Relaxed structures: CoCuSi2

Films of CoCuSi2 were cut with (010) or (100) faces. Each has the bulk's composition, and bare surfaces. Indices refer to the conventional cell of the ordered crystal (Pmn21). The in-plane lattice was held at the bulk's, and all atoms relaxed.

The (100) surface of CoCuSi2 (Pmn21), 12.0 Å film, relaxed in PBE (VASP):
28
Lattice="5.1804 0 0 0 5.6734 0 0 0 23.2536" pbc="T T F"
Cu 1.413 4.62 6.516
Si 4.767 0.367 6.597
Si 2.25 2.401 6.555
Co 3.956 3.913 6.694
Co 1.272 1.093 8.158
Si 0.353 3.303 8.189
Si 2.984 5.177 8.233
Cu 3.814 1.799 8.281
Si 4.85 0.453 9.918
Si 2.132 2.344 9.915
Cu 1.371 4.629 9.921
Co 3.903 3.922 9.987
Co 1.236 1.079 11.627
Cu 3.778 1.803 11.627
Si 0.334 3.288 11.627
Si 2.991 5.215 11.627
Si 4.85 0.453 13.336
Si 2.132 2.344 13.339
Co 3.903 3.922 13.266
Cu 1.371 4.629 13.333
Cu 3.814 1.799 14.973
Si 2.984 5.177 15.021
Co 1.272 1.093 15.096
Si 0.353 3.303 15.064
Co 3.956 3.913 16.559
Si 4.767 0.367 16.656
Si 2.25 2.401 16.699
Cu 1.413 4.62 16.738
